Relaxed structures: Pt3NiCu4

One point defect at a time was put into Pt3NiCu4: Cu vacancy (next to 7 Cu, 1 Ni and 4 Pt); Pt-on-Cu antisite (next to 7 Cu and 5 Pt); Pt vacancy (next to 5 Cu, 1 Ni and 6 Pt). The perfect cell has 32 atoms. Its lattice was held, and the atoms relaxed.

Pt3NiCu4 (Amm2), spin-polarized, relaxed in r2SCAN:
{"group": "Amm2", "cell": {"a": 2.686, "b": 7.333, "c": 10.546}, "sites": [["Cu", "2b", 0.5, 0, 0.3728], ["Cu", "2b", 0.5, 0, 0.6314], ["Cu", "4d", 0, 0.2394, 0.7502], ["Ni", "2b", 0.5, 0, 0.8729], ["Pt", "2b", 0.5, 0, 0.1327], ["Pt", "4d", 0, 0.2436, 0.4949]]}

Pt3NiCu4 (Amm2), spin-polarized, relaxed in PBEsol:
{"group": "Amm2", "cell": {"a": 2.664, "b": 7.288, "c": 10.514}, "sites": [["Cu", "2b", 0.5, 0, 0.3719], ["Cu", "2b", 0.5, 0, 0.6313], ["Cu", "4d", 0, 0.2393, 0.7509], ["Ni", "2b", 0.5, 0, 0.8721], ["Pt", "2b", 0.5, 0, 0.1321], ["Pt", "4d", 0, 0.2436, 0.4954]]}

A neutral Cu vacancy (next to 7 Cu, 1 Ni and 4 Pt) in Pt3NiCu4 (Amm2), 32-atom cell, spin-polarized, relaxed in r2SCAN:
{"group": "Imm2", "cell": {"a": 7.333, "b": 10.742, "c": 10.546}, "sites": [["Cu", "2a", 0, 0, 0.3741], ["Cu", "2b", 0, 0.5, 0.3713], ["Cu", "2b", 0, 0.5, 0.6315], ["Cu", "4d", 0, 0.2492, 0.373], ["Cu", "4d", 0, 0.2509, 0.6312], ["Cu", "8e", 0.2348, 0.123, 0.7483], ["Cu", "8e", 0.2398, 0.3749, 0.7505], ["Ni", "2a", 0, 0, 0.8748], ["Ni", "2b", 0, 0.5, 0.8742], ["Ni", "4d", 0, 0.2505, 0.8731], ["Pt", "2a", 0, 0, 0.1329], ["Pt", "2b", 0, 0.5, 0.1315], ["Pt", "4d", 0, 0.2507, 0.1327], ["Pt", "8e", 0.2406, 0.1241, 0.4966], ["Pt", "8e", 0.2434, 0.3747, 0.4941]]}

A neutral Cu vacancy (next to 7 Cu, 1 Ni and 4 Pt) in Pt3NiCu4 (Amm2), 32-atom cell, spin-polarized, relaxed in PBEsol:
{"group": "Imm2", "cell": {"a": 7.288, "b": 10.655, "c": 10.514}, "sites": [["Cu", "2a", 0, 0, 0.3725], ["Cu", "2b", 0, 0.5, 0.3704], ["Cu", "2b", 0, 0.5, 0.6314], ["Cu", "4d", 0, 0.2497, 0.3715], ["Cu", "4d", 0, 0.2512, 0.6312], ["Cu", "8e", 0.2343, 0.1229, 0.7489], ["Cu", "8e", 0.2397, 0.3748, 0.7515], ["Ni", "2a", 0, 0, 0.8741], ["Ni", "2b", 0, 0.5, 0.8739], ["Ni", "4d", 0, 0.2509, 0.8721], ["Pt", "2a", 0, 0, 0.1322], ["Pt", "2b", 0, 0.5, 0.1308], ["Pt", "4d", 0, 0.2507, 0.1316], ["Pt", "8e", 0.2393, 0.124, 0.4976], ["Pt", "8e", 0.2436, 0.3747, 0.4945]]}

A neutral Pt-on-Cu antisite (next to 7 Cu and 5 Pt) in Pt3NiCu4 (Amm2), 32-atom cell, spin-polarized, relaxed in r2SCAN:
{"group": "Imm2", "cell": {"a": 7.333, "b": 10.742, "c": 10.546}, "sites": [["Cu", "2a", 0, 0, 0.6308], ["Cu", "2b", 0, 0.5, 0.3736], ["Cu", "2b", 0, 0.5, 0.6318], ["Cu", "4d", 0, 0.2496, 0.6314], ["Cu", "4d", 0, 0.2505, 0.3726], ["Cu", "8e", 0.2369, 0.3741, 0.7495], ["Cu", "8e", 0.2388, 0.125, 0.7504], ["Ni", "2a", 0, 0, 0.8728], ["Ni", "2b", 0, 0.5, 0.8733], ["Ni", "4d", 0, 0.2483, 0.8726], ["Pt", "2a", 0, 0, 0.125], ["Pt", "2a", 0, 0, 0.3715], ["Pt", "2b", 0, 0.5, 0.1366], ["Pt", "4d", 0, 0.2496, 0.1324], ["Pt", "8e", 0.2415, 0.3752, 0.4945], ["Pt", "8e", 0.2498, 0.1266, 0.4972]]}

A neutral Pt-on-Cu antisite (next to 7 Cu and 5 Pt) in Pt3NiCu4 (Amm2), 32-atom cell, spin-polarized, relaxed in PBEsol:
{"group": "Imm2", "cell": {"a": 7.288, "b": 10.655, "c": 10.514}, "sites": [["Cu", "2a", 0, 0, 0.6306], ["Cu", "2b", 0, 0.5, 0.3732], ["Cu", "2b", 0, 0.5, 0.6312], ["Cu", "4d", 0, 0.2493, 0.6306], ["Cu", "4d", 0, 0.251, 0.3723], ["Cu", "8e", 0.2364, 0.3739, 0.7501], ["Cu", "8e", 0.2387, 0.1249, 0.7512], ["Ni", "2a", 0, 0, 0.8711], ["Ni", "2b", 0, 0.5, 0.8721], ["Ni", "4d", 0, 0.2484, 0.8715], ["Pt", "2a", 0, 0, 0.1257], ["Pt", "2a", 0, 0, 0.3712], ["Pt", "2b", 0, 0.5, 0.1362], ["Pt", "4d", 0, 0.2496, 0.1322], ["Pt", "8e", 0.2425, 0.3753, 0.4951], ["Pt", "8e", 0.2499, 0.1265, 0.4974]]}

A neutral Pt vacancy (next to 5 Cu, 1 Ni and 6 Pt) in Pt3NiCu4 (Amm2), 32-atom cell, spin-polarized, relaxed in r2SCAN:
{"group": "Imm2", "cell": {"a": 7.333, "b": 10.742, "c": 10.546}, "sites": [["Cu", "2a", 0, 0, 0.3619], ["Cu", "2a", 0, 0, 0.6306], ["Cu", "2b", 0, 0.5, 0.3768], ["Cu", "2b", 0, 0.5, 0.6304], ["Cu", "4d", 0, 0.2514, 0.6305], ["Cu", "4d", 0, 0.253, 0.3731], ["Cu", "8e", 0.2393, 0.125, 0.751], ["Cu", "8e", 0.2435, 0.3763, 0.7484], ["Ni", "2a", 0, 0, 0.8754], ["Ni", "2b", 0, 0.5, 0.8713], ["Ni", "4d", 0, 0.2484, 0.8747], ["Pt", "2b", 0, 0.5, 0.1339], ["Pt", "4d", 0, 0.2486, 0.1327], ["Pt", "8e", 0.242, 0.1255, 0.4929], ["Pt", "8e", 0.2475, 0.1221, 0.9991]]}

A neutral Pt vacancy (next to 5 Cu, 1 Ni and 6 Pt) in Pt3NiCu4 (Amm2), 32-atom cell, spin-polarized, relaxed in PBEsol:
{"group": "Imm2", "cell": {"a": 7.288, "b": 10.655, "c": 10.514}, "sites": [["Cu", "2a", 0, 0, 0.3608], ["Cu", "2a", 0, 0, 0.6304], ["Cu", "2b", 0, 0.5, 0.3758], ["Cu", "2b", 0, 0.5, 0.6295], ["Cu", "4d", 0, 0.2517, 0.63], ["Cu", "4d", 0, 0.2531, 0.3727], ["Cu", "8e", 0.2393, 0.1252, 0.7515], ["Cu", "8e", 0.2427, 0.3763, 0.7491], ["Ni", "2a", 0, 0, 0.8736], ["Ni", "2b", 0, 0.5, 0.8711], ["Ni", "4d", 0, 0.2486, 0.8743], ["Pt", "2b", 0, 0.5, 0.1331], ["Pt", "4d", 0, 0.2477, 0.1326], ["Pt", "8e", 0.242, 0.1255, 0.4936], ["Pt", "8e", 0.247, 0.122, 0.9993]]}
